Crystal record: HfTi2Fe3Ir2RhGa3 (Cm)

HfTi2Fe3Ir2RhGa3 was derived from HfFeCoGa (F-43m) by replacing 66.7% of the Hf by Ti in an ordered pattern, then replacing Co by Rh, then replacing 66.7% of the Rh by Ir in an ordered pattern.

r2SCAN: meta-GGA DFT (our DFT code), gave the structure
HSE06: hybrid DFT (our DFT code), relaxed for itself
PBEsol: plane-wave DFT (our DFT code), relaxed for itself

Computing times, on virtual CPUs of a shared AMD EPYC server
Method | k-points | One run
r2SCAN (our DFT code) | 8×8×8 | 2.9 min on 4 CPUs
r2SCAN (VASP) | 8×8×8 | not given
PBEsol (our DFT code) | 8×8×8 | 2.4 min on 2 CPUs
OFR2 (VASP) | 8×8×8 | not given
r2SCAN (our DFT code, second run) | 8×8×8 | 2.1 min on 2 CPUs
HISS (our DFT code) | 8×8×8 | 2.5 min on 16 CPUs
HSE06 (our DFT code) | 8×8×8 | 2 min on 16 CPUs
One run is the wall time to compute the 12-atom cell from scratch, at fixed geometry with those k-points, plus any analysis of its bands, orbitals and charges, which differs between methods.

The properties listed below are for a state with no moment on Fe. Spin-orbit coupling is left out of the properties listed below, though the crystal holds Ir. The density of states is a broadened average over interpolated bands, and can be 20% or more from the value at the Fermi level itself.

The crystal is monoclinic (Cm). Its primitive cell in POSCAR format:
HfTi2Fe3Ir2RhGa3
1.0
0 -3.0063 3.0063
-6.0192 0.0015 0.0015
-3.0074 -3.0009 -6.0072
Fe Ir Rh Ga Ti Hf
3 2 1 3 2 1
Direct
0.4971 0.7586 0.9942
0.8356 0.4189 0.6713
0.1675 0.0722 0.335
0.8367 0.9086 0.6735
0.1664 0.5939 0.3329
0.497 0.2481 0.9941
0.6661 0.8366 0.3323
0.0007 0.4958 0.0014
0.333 0.1672 0.666
0.9989 0.0019 0.9977
0.3348 0.6654 0.6696
0.6661 0.3328 0.3321

At 0 K, the machine-learned potential MACE-MPA-0 finds no imaginary vibration in a supercell of 48 atoms.

Band gap (eV): r2SCAN gives 0.08, HSE06 gives 1.02, PBEsol gives 0.00
Formation energy (eV/atom): r2SCAN gives −0.572, HSE06 gives −0.571, PBEsol gives −0.643
Volume per atom (Å³): r2SCAN gives 13.59, HSE06 gives 13.58, PBEsol gives 13.39
Density of states within 0.4 eV of E_F (states/eV per atom): PBEsol gives 0.31

The hybrid HISS in our DFT code disagrees on the band gap, giving 1.47 eV.